Relaxed structures: Ti2RuRh

In Ti2RuRh, every Ti atom was replaced by Zr, Hf or Ta. Each began in the structure of Ti2RuRh, and the atoms and the lattice relaxed within its symmetry.

Ti2RuRh (Fm-3m), relaxed in SG4 (VASP):
{"group": "Fm-3m", "cell": {"a": 6.113}, "sites": [["Rh", "4b", 0, 0, 0.5], ["Ru", "4a", 0, 0, 0], ["Ti", "8c", 0.25, 0.25, 0.25]]}

Zr2RuRh (Fm-3m), relaxed in SG4 (VASP):
{"group": "Fm-3m", "cell": {"a": 6.489}, "sites": [["Rh", "4b", 0, 0, 0.5], ["Ru", "4a", 0, 0, 0], ["Zr", "8c", 0.25, 0.25, 0.25]]}

Zr2RuRh (Fm-3m), relaxed in LDA (SIESTA):
{"group": "Fm-3m", "cell": {"a": 6.45}, "sites": [["Rh", "4b", 0, 0, 0.5], ["Ru", "4a", 0, 0, 0], ["Zr", "8c", 0.25, 0.25, 0.25]]}

Hf2RuRh (Fm-3m), relaxed in SG4 (VASP):
{"group": "Fm-3m", "cell": {"a": 6.431}, "sites": [["Hf", "8c", 0.25, 0.25, 0.25], ["Rh", "4b", 0, 0, 0.5], ["Ru", "4a", 0, 0, 0]]}

Ta2RuRh (Fm-3m), unstable to distortion according to a learned potential, relaxed in SG4 (VASP):
{"group": "Fm-3m", "cell": {"a": 6.303}, "sites": [["Rh", "4b", 0, 0, 0.5], ["Ru", "4a", 0, 0, 0], ["Ta", "8c", 0.25, 0.25, 0.25]]}

Hf2RuRh (Fm-3m), held on the lattice of Ti2RuRh, relaxed in SG4 (VASP):
{"group": "Fm-3m", "cell": {"a": 6.113}, "sites": [["Hf", "8c", 0.25, 0.25, 0.25], ["Rh", "4b", 0, 0, 0.5], ["Ru", "4a", 0, 0, 0]]}
